Relaxed structures: ZrSi

One point defect at a time was put into ZrSi: Si vacancy; Zr vacancy. The perfect cell has 32 atoms. Its lattice was held, and the atoms relaxed.

A neutral Si vacancy in ZrSi (Pnma), 32-atom cell, relaxed in r2SCAN (VASP):
31
Lattice="-7.0068 0 -5.314 7.0068 0 -5.314 0 -7.5888 -5.314" pbc="T T T"
Si -3.176 -6.64 -11.375
Si 3.762 -6.64 -11.357
Zr -1.236 -4.731 -11.305
Zr -5.772 -6.64 -9.951
Zr 1.228 -2.857 -9.973
Zr 1.255 -6.64 -9.934
Si -3.796 -4.74 -9.914
Si 3.217 -4.74 -9.899
Si -0.297 -4.756 -8.699
Zr -2.281 -6.64 -8.638
Zr 4.734 -6.64 -8.639
Si 6.74 -4.778 -8.638
Zr -2.264 -2.847 -8.65
Zr 4.742 -2.844 -8.65
Si -0.267 -0.914 -8.638
Zr 2.256 -4.755 -7.308
Zr -4.733 -4.729 -7.303
Si -6.725 -2.852 -7.262
Si 0.282 -2.839 -7.262
Zr 2.273 -0.963 -7.303
Zr -4.751 -0.937 -7.308
Si 0.276 -6.64 -7.231
Si 3.802 -2.851 -6.058
Si -3.205 -2.84 -6.058
Zr -1.242 -4.741 -5.974
Zr -1.236 -0.961 -5.991
Zr 5.765 -0.95 -5.974
Zr 1.228 -2.834 -4.659
Si -3.796 -0.951 -4.6
Si 3.217 -0.952 -4.585
Si -0.297 -0.936 -3.385

A neutral Zr vacancy in ZrSi (Pnma), 32-atom cell, relaxed in r2SCAN (VASP):
31
Lattice="-7.0068 0 -5.314 7.0068 0 -5.314 0 -7.5888 -5.314" pbc="T T T"
Si 0.325 -6.64 -12.579
Si -3.242 -6.64 -11.356
Si 3.794 -6.64 -11.352
Zr -1.233 -4.761 -11.296
Zr 1.22 -6.64 -9.963
Zr 1.238 -2.857 -9.961
Si -3.867 -4.79 -9.923
Si 3.22 -4.746 -9.898
Si 6.785 -4.79 -8.726
Si -0.297 -4.749 -8.698
Si -0.222 -0.902 -8.726
Zr -2.253 -6.64 -8.626
Zr 4.727 -6.64 -8.617
Zr -2.261 -2.847 -8.614
Zr 4.746 -2.844 -8.614
Zr -4.732 -4.732 -7.301
Zr 2.269 -4.742 -7.32
Zr 2.275 -0.96 -7.301
Zr -4.738 -0.95 -7.32
Si 0.297 -6.64 -7.235
Si -6.726 -2.856 -7.245
Si 0.281 -2.836 -7.245
Zr -1.243 -4.756 -5.979
Si 3.795 -2.861 -6.014
Si -3.212 -2.831 -6.014
Zr -1.233 -0.931 -5.982
Zr 5.764 -0.936 -5.979
Zr 1.238 -2.835 -4.647
Si -3.867 -0.901 -4.609
Si 3.22 -0.945 -4.584
Si -0.297 -0.943 -3.384

A neutral Zr vacancy in ZrSi (Pnma), 32-atom cell, relaxed in PBEsol (VASP):
31
Lattice="-6.9481 0 -5.2793 6.9481 0 -5.2793 0 -7.5503 -5.2793" pbc="T T T"
Si 0.326 -6.606 -12.485
Si -3.218 -6.606 -11.291
Si 3.765 -6.606 -11.284
Zr -1.225 -4.739 -11.226
Zr 1.215 -6.606 -9.891
Zr 1.225 -2.845 -9.897
Si -3.852 -4.774 -9.847
Si 3.194 -4.721 -9.826
Si 6.737 -4.774 -8.686
Si -0.211 -0.888 -8.686
Zr -2.234 -6.606 -8.573
Zr 4.69 -6.606 -8.564
Si -0.293 -4.729 -8.646
Zr -2.24 -2.834 -8.564
Zr 4.708 -2.829 -8.564
Zr 2.25 -4.713 -7.272
Zr -4.698 -0.949 -7.272
Si 0.306 -6.606 -7.155
Zr -4.69 -4.705 -7.245
Si -6.671 -2.845 -7.197
Si 0.277 -2.817 -7.197
Zr 2.258 -0.958 -7.245
Si 3.764 -2.85 -5.981
Si -3.184 -2.813 -5.981
Zr -1.235 -4.727 -5.946
Zr -1.225 -0.923 -5.946
Zr 5.713 -0.936 -5.946
Zr 1.225 -2.817 -4.617
Si -3.852 -0.888 -4.567
Si 3.194 -0.942 -4.547
Si -0.293 -0.934 -3.367
